BaMg2La (Fm-3m)

BaMg2La was modelled from CaMg2La (Fm-3m) by replacing Ca by Ba.

How was it computed?
We optimised the atoms and lattice with plane-wave PBEsol in VASP, keeping the symmetry. We then ran G0W0@PBEsol (VASP) on the result. For comparison we relaxed it with the machine-learned potential SevenNet-0 and r2SCAN (VASP).

Computing times, on virtual CPUs of a shared AMD EPYC server
Method | k-points | One run
PBEsol (VASP) | 8×8×8 | 35 s on 2 CPUs
r2SCAN (VASP) | 8×8×8 | 72 s on 4 CPUs
v2-sregTM (VASP) | 8×8×8 | 89 s on 1 CPU
HSE06 (VASP) | 6×6×6 | 5.2 min on 4 CPUs
G0W0@PBEsol (VASP) | 6×6×6 | 13 min on 16 CPUs
SevenNet-0 | n/a | under 1 s on 1 CPU
One run is the wall time to compute the 4-atom cell from scratch, at fixed geometry with those k-points, plus any analysis of its bands, orbitals and charges, which differs between methods. HSE06 (VASP) takes its exact exchange from every second k-point along each axis. G0W0@PBEsol (VASP) takes its exchange and screening from every second k-point along each axis.

The Fermi velocity is from interpolated bands, which at times puts it 10 to 20% too low. The density of states is a broadened average over interpolated bands, and can be 20% or more from the value at the Fermi level itself.

Where are the atoms?
The crystal is cubic (Fm-3m). Its primitive cell in POSCAR format:
BaMg2La
1.0
0 4.0789 4.0789
4.0789 0 4.0789
4.0789 4.0789 0
Mg Ba La
2 1 1
Direct
0.25 0.25 0.25
0.75 0.75 0.75
0 0 0
0.5 0.5 0.5

What does the calculation predict?
Property | Method and value
Formation energy (eV/atom) | PBEsol gives −0.006, SevenNet-0 gives −0.021, r2SCAN gives −0.014
Volume per atom (Å³) | PBEsol gives 33.93, SevenNet-0 gives 35.95, r2SCAN gives 36.07
Bulk modulus (GPa) | SevenNet-0 gives 23, r2SCAN gives 24
Density of states at E_F (states/eV per atom) | PBEsol gives 1.10, G0W0@PBEsol gives 0.95, r2SCAN gives 1.00
Shear modulus (GPa) | SevenNet-0 gives 8, r2SCAN gives 14
Debye temperature from elasticity (K) | SevenNet-0 gives 147, r2SCAN gives 196
Highest phonon at Γ (cm⁻¹) | PBEsol gives 180, SevenNet-0 gives 139, r2SCAN gives 177
Mean Fermi velocity (10⁵ m/s) | PBEsol gives 3.2, G0W0@PBEsol gives 3.6, r2SCAN gives 3.4

It has no band gap in PBEsol. It has none in HSE06 either.

What is known of its stability?
At 0 K, PBEsol finds no imaginary vibration at the zone centre, though SevenNet-0 finds a vibration that is very soft or unstable.